Relaxed structures: Co2OTe

In Co2OTe, every Co atom was replaced by Fe or Ni. Each began in the structure of Co2OTe, and the atoms and the lattice relaxed within its symmetry.

Fe2OTe (P21/m), held on the lattice of Co2OTe, spin-polarized, relaxed in PBE (VASP):
{"group": "P2_1/m", "cell": {"a": 5.707, "b": 3.412, "c": 6.01, "beta": 107.48}, "sites": [["Fe", "2e", 0.1533, 0.25, 0.9793], ["Fe", "2e", 0.1533, 0.75, 0.4794], ["O", "2e", 0, 0.25, 0.25], ["Te", "2e", 0.4999, 0.75, 0.25]]}
